Crystal record: CaHg2P2 (I4/mmm)

CaHg2P2 was derived from BaHg2As2 (I4/mmm; itself made from BaZn2P2 by substitution) by replacing Ba by Ca, then replacing As by P.

Method
The geometry is from PBE+D3(BJ) (VASP, 450 eV cutoff) under symmetry constraints.

Computing times, on virtual CPUs of a shared server
Method | k-points | One run
PBE+D3(BJ) (VASP) | 9×9×9 | 90 s on 1 CPU
r2SCAN (VASP) | 9×9×9 | 4.5 min on 1 CPU
One run is the wall time to compute the 5-atom cell from scratch, at fixed geometry with those k-points, plus any analysis of its bands, orbitals and charges, which differs between methods.

A machine-learned potential finds that this structure, once disturbed, distorts and gains at least 100 meV per atom. The density of states is a broadened average over interpolated bands, and can be 20% or more from the value at the Fermi level itself. The formation energy's elemental references include orthorhombic P.

Structure
The crystal is tetragonal (I4/mmm). Its primitive cell in fractional coordinates:
a, b, c = 4.101, 4.101, 7.233 Å; α, β, γ = 106.47°, 73.53°, 90°
P 0.5806 0.4194 0.8387
P 0.4194 0.5806 0.1613
Ca 0 0 0
Hg 0.75 0.75 0.5
Hg 0.25 0.25 0.5

Properties
Property | PBE+D3(BJ)
Formation energy (eV/atom) | −0.267
Volume per atom (Å³) | 22.29
Density of states at E_F (states/eV per atom) | 0.41

It has no band gap in PBE+D3(BJ).